Relaxed structures: LaYSc6

The amount of Zr in LaYSc6 was varied, by putting it in place of one Sc atom (site 2 of 2) in cells of 24, 16 and 8 atoms. In each cell the atoms and the lattice relaxed.

LaYSc6 (P-6m2), relaxed in r2SCAN+rVV10:
{"group": "P-6m2", "cell": {"a": 6.837, "c": 5.35}, "sites": [["La", "1e", "2/3", "1/3", 0], ["Sc", "3j", 0.1707, 0.3414, 0], ["Sc", "3k", 0.0087, 0.5043, 0.5], ["Y", "1b", 0, 0, 0.5]]}

LaYSc6 (P-6m2), relaxed in HSE06:
{"group": "P-6m2", "cell": {"a": 6.925, "c": 5.372}, "sites": [["La", "1e", "2/3", "1/3", 0], ["Sc", "3j", 0.1709, 0.3418, 0], ["Sc", "3k", 0.0103, 0.5051, 0.5], ["Y", "1b", 0, 0, 0.5]]}

Zr substituting for Sc (site 2 of 2) in LaYSc6 (P-6m2), 5.56% Zr, relaxed in r2SCAN:
24
Lattice="-3.4277 5.9456 -5.35 -6.8629 -0.0044 5.35 3.4345 5.9488 5.3491" pbc="T T T"
Sc -5.076 2.93 0
Sc -1.757 2.972 0.006
La -10.255 5.921 0
Sc -6.834 6.012 0.029
La -3.466 5.951 0
Sc -5.193 8.864 0.023
Sc -1.661 8.917 -0.006
Sc -1.764 1.015 2.628
Sc -5.087 1.032 2.677
Sc -3.431 3.933 2.696
Y -6.85 3.991 2.667
Y 0.001 3.965 2.675
Sc -8.495 6.947 2.694
Zr -5.224 6.982 2.675
Sc -1.687 6.954 2.653
Sc 1.673 6.968 2.721
Sc -6.829 9.832 2.655
Sc -0.003 9.838 2.672
Y -3.447 9.886 2.682
Sc -6.838 6.014 5.326
La -3.452 5.975 5.349
Sc -0.017 5.984 5.343
Sc -5.189 8.861 5.32
Sc -5.118 2.929 5.355

Zr substituting for Sc (site 2 of 2) in LaYSc6 (P-6m2), 5.56% Zr, relaxed in PBEsol:
24
Lattice="-3.3532 5.8217 -5.2667 -6.7183 -0.0069 5.2667 3.365 5.8283 5.2665" pbc="T T T"
Sc -4.967 2.868 0
Sc -1.716 2.901 0.001
La -10.05 5.802 0
La -3.382 5.832 0.006
Sc -6.686 5.885 0.023
Sc -5.081 8.681 0.022
Sc -1.619 8.729 -0.005
Sc -4.985 1.005 2.636
Sc -1.725 0.994 2.604
Sc -3.36 3.848 2.646
Y -6.699 3.91 2.625
Y 0.001 3.885 2.633
Sc -8.316 6.803 2.644
Zr -5.117 6.84 2.633
Sc -1.647 6.814 2.621
Sc -6.685 9.629 2.623
Sc 0.002 9.643 2.631
Y -3.371 9.675 2.641
Sc 1.642 6.825 2.662
Sc -6.693 5.888 5.245
Sc -5.075 8.676 5.244
Sc -5.004 2.866 5.272
La -3.377 5.841 5.261
Sc -0.005 5.864 5.265

Zr substituting for Sc (site 2 of 2) in LaYSc6 (P-6m2), 5.56% Zr, relaxed in r2SCAN+rVV10:
24
Lattice="-3.4101 5.9167 -5.3337 -6.8291 -0.0051 5.3337 3.4187 5.9213 5.3333" pbc="T T T"
Sc -5.054 2.918 0
Sc -1.746 2.956 0.006
La -10.212 5.896 0
La -3.445 5.918 -0.003
Sc -6.801 5.979 0.033
Sc -5.165 8.821 0.026
Sc -1.654 8.871 -0.009
Sc -1.751 1.009 2.625
Sc -1.682 6.921 2.645
Sc -5.063 1.023 2.673
Sc -3.416 3.918 2.688
Y -0.002 3.949 2.667
Y -6.818 3.965 2.66
Sc -8.458 6.911 2.683
Zr -5.192 6.945 2.667
Sc 1.669 6.933 2.708
Sc -6.795 9.79 2.651
Y -3.424 9.843 2.673
Sc 0.001 9.795 2.66
Sc -5.091 2.918 5.342
La -3.429 5.946 5.337
Sc -6.803 5.983 5.308
Sc -0.014 5.956 5.327
Sc -5.16 8.822 5.301

Zr substituting for Sc (site 2 of 2) in LaYSc6 (P-6m2), 5.56% Zr, relaxed in HSE06:
24
Lattice="-3.4565 5.9951 -5.3551 -6.9202 -0.0041 5.3551 3.4603 5.9934 5.3508" pbc="T T T"
Sc -5.121 2.956 0
Sc -1.781 3.001 0.011
La -10.325 5.961 0
La -3.505 6.01 -0.013
Sc -6.892 6.063 0.041
Sc -5.244 8.942 0.023
Sc -1.672 8.988 0.002
Sc -1.789 1.033 2.593
Sc -6.875 9.891 2.644
Sc -5.118 1.047 2.674
Y -6.913 4.021 2.672
Sc -3.458 3.972 2.699
Y 0.002 3.995 2.675
Sc -8.543 7.002 2.707
Zr -5.251 7.027 2.675
Sc -1.708 7.002 2.652
Sc -0.005 9.903 2.677
Y -3.479 9.97 2.679
Sc 1.671 7.026 2.757
Sc -5.159 2.948 5.349
Sc -0.029 6.035 5.339
Sc -6.906 6.064 5.328
Sc -5.236 8.93 5.31
La -3.497 6.024 5.363

Zr substituting for Sc (site 2 of 2) in LaYSc6 (P-6m2), 8.33% Zr, relaxed in r2SCAN:
16
Lattice="6.8591 0.0042 0 -3.426 5.9423 0 0 0 10.6958" pbc="T T T"
Sc 3.447 0.07 0.043
Sc 1.762 2.947 0.002
Sc 5.096 2.927 0.043
Sc 1.783 1.017 2.674
Zr 5.069 1.038 2.674
Sc 3.444 3.893 2.674
Y -0.019 3.975 2.674
La 6.847 0.011 5.349
Sc 3.447 0.07 5.305
Sc 1.762 2.947 5.346
Sc 5.096 2.927 5.305
Sc 1.772 1.021 8.022
Sc 5.103 1.018 8.022
Sc 3.435 3.901 8.022
Y 0.003 3.963 8.022
La 6.847 0.011 10.695

Zr substituting for Sc (site 2 of 2) in LaYSc6 (P-6m2), 8.33% Zr, relaxed in PBEsol:
16
Lattice="6.716 0.0087 0 -3.3505 5.8206 0 0 0 10.5302" pbc="T T T"
La 6.702 0.017 0.003
Sc 3.379 0.07 0.033
Sc 4.994 2.868 0.033
Sc 1.741 1.004 2.633
Zr 4.961 1.022 2.633
Sc 3.367 3.819 2.633
Y -0.014 3.894 2.633
Sc 3.379 0.07 5.232
Sc 4.994 2.868 5.232
La 6.702 0.017 5.262
Sc 1.73 2.887 5.267
Sc 1.734 0.999 7.898
Sc 4.996 1.001 7.898
Sc 3.367 3.828 7.898
Y 0.006 3.882 7.898
Sc 1.73 2.887 10.529

Zr substituting for Sc (site 2 of 2) in LaYSc6 (P-6m2), 8.33% Zr, relaxed in r2SCAN+rVV10:
16
Lattice="6.8248 0.0082 0 -3.4053 5.9145 0 0 0 10.656" pbc="T T T"
Sc 3.43 0.068 0.042
Sc 1.756 2.935 0
Sc 5.075 2.919 0.042
Sc 1.765 1.012 2.664
Zr 5.046 1.035 2.664
Sc 3.426 3.888 2.664
Y -0.017 3.958 2.664
La 6.815 0.014 5.335
Sc 3.43 0.068 5.286
Sc 1.756 2.935 5.328
Sc 5.075 2.919 5.286
Sc 1.761 1.016 7.992
Sc 5.079 1.016 7.992
Y 0.006 3.945 7.992
Sc 3.42 3.89 7.992
La 6.815 0.014 10.649

Zr substituting for Sc (site 2 of 2) in LaYSc6 (P-6m2), 8.33% Zr, relaxed in HSE06:
16
Lattice="6.9231 -0.0074 0 -3.468 5.9919 0 0 0 10.7011" pbc="T T T"
La 6.912 -0.001 0.014
Sc 3.466 0.072 0.059
Sc 5.126 2.947 0.059
Sc 1.828 1.007 2.675
Zr 5.121 1.033 2.675
Sc 3.497 3.897 2.675
Y -0.031 4.008 2.675
La 6.912 -0.001 5.337
Sc 3.466 0.072 5.292
Sc 5.126 2.947 5.292
Sc 1.77 2.968 5.365
Sc 1.791 1.036 8.026
Sc 5.152 1.015 8.026
Sc 3.453 3.915 8.026
Y -0.008 3.994 8.026
Sc 1.77 2.968 10.687

Zr substituting for Sc (site 2 of 2) in LaYSc6 (P-6m2), 16.7% Zr, relaxed in r2SCAN:
8
Lattice="0 0 5.319 6.8429 0.0228 0 3.4412 5.9603 0" pbc="T T T"
La 6.826 0.032 0
Sc 3.465 0.098 0
Sc 1.784 2.943 0
Sc 5.089 2.91 0
Sc 1.782 1.028 2.66
Zr 5.043 1.062 2.66
Sc 3.442 3.903 2.66
Y 6.835 4.001 2.66

Zr substituting for Sc (site 2 of 2) in LaYSc6 (P-6m2), 16.7% Zr, relaxed in PBEsol:
8
Lattice="0 0 5.2456 6.698 0.0209 0 3.3671 5.8319 0" pbc="T T T"
La 6.677 0.033 0
Sc 3.389 0.091 0
Sc 1.746 2.88 0
Sc 4.983 2.852 0
Sc 1.741 1.003 2.623
Zr 4.938 1.037 2.623
Sc 3.369 3.822 2.623
Y 6.694 3.911 2.623

Zr substituting for Sc (site 2 of 2) in LaYSc6 (P-6m2), 16.7% Zr, relaxed in r2SCAN+rVV10:
8
Lattice="0 0 5.3017 6.8039 0.028 0 3.4262 5.9344 0" pbc="T T T"
La 6.787 0.038 0
Sc 3.446 0.096 0
Sc 1.771 2.934 0
Sc 5.065 2.902 0
Sc 1.765 1.022 2.651
Zr 5.028 1.053 2.651
Sc 3.423 3.895 2.651
Y 6.799 3.987 2.651

Zr substituting for Sc (site 2 of 2) in LaYSc6 (P-6m2), 16.7% Zr, relaxed in HSE06:
8
Lattice="0 0 5.3072 6.9071 0.0213 0 3.472 6.0137 0" pbc="T T T"
La 6.885 0.034 0
Sc 3.496 0.121 0
Sc 5.115 2.926 0
Sc 1.797 2.972 0
Sc 1.823 1.044 2.654
Zr 5.091 1.07 2.654
Sc 3.48 3.913 2.654
Y 6.898 4.036 2.654
